Crystal record: NbMoNi6 (P21/m)

NbMoNi6 was built from NbNi3 (Pmmn) by making a 2 + 2 superlattice of Nb and Mo (010) planes.

We optimised the atoms and lattice with plane-wave PBE in VASP, keeping the symmetry. For comparison we relaxed it with the machine-learned potential PET-OMat-S and SCAN (VASP).

Computing times, on virtual CPUs of a shared server
Method | k-points | One run
PBE (VASP) | 8×7×3 | 3.2 min on 8 CPUs
SCAN (VASP) | 8×7×3 | 5.3 min on 16 CPUs
PET-OMat-S | n/a | under 1 s on 1 CPU
One run is the wall time to compute the 16-atom cell from scratch, at fixed geometry with those k-points, plus any analysis of its bands, orbitals and charges, which differs between methods.

The density of states is a broadened average over interpolated bands, and can be 20% or more from the value at the Fermi level itself. The properties listed below are for a state with no moment on Ni.

Property | Method and value
Formation energy (eV/atom) | PBE gives −0.209, PET-OMat-S gives −0.198
Volume per atom (Å³) | PBE gives 12.13, PET-OMat-S gives 12.08, SCAN gives 11.65
Bulk modulus (GPa) | PET-OMat-S gives 219
Density of states within 0.4 eV of E_F (states/eV per atom) | PBE gives 0.78, SCAN gives 0.68

It has no band gap in PBE, and the states at the Fermi level are mainly Ni d.

At 0 K, PET-OMat-S finds no imaginary vibration in a supercell of 64 atoms.

The crystal is monoclinic (P21/m). Its primitive cell in POSCAR format:
NbMoNi6
1.0
0 -4.25 0
-4.4975 0 -0.0003
-0.0007 0 -10.1513
Ni Mo Nb
12 2 2
Direct
0 0.3205 0.997
0 0.3349 0.5033
0.5 0.6651 0.7467
0.5 0.6795 0.253
0.5 0.1581 0.8707
0.5 0.1613 0.378
0 0.8387 0.872
0 0.8419 0.3793
0 0.8398 0.6248
0 0.8411 0.1244
0.5 0.1602 0.6252
0.5 0.1589 0.1256
0 0.3465 0.7502
0.5 0.6535 0.4998
0 0.3486 0.2504
0.5 0.6514 0.9996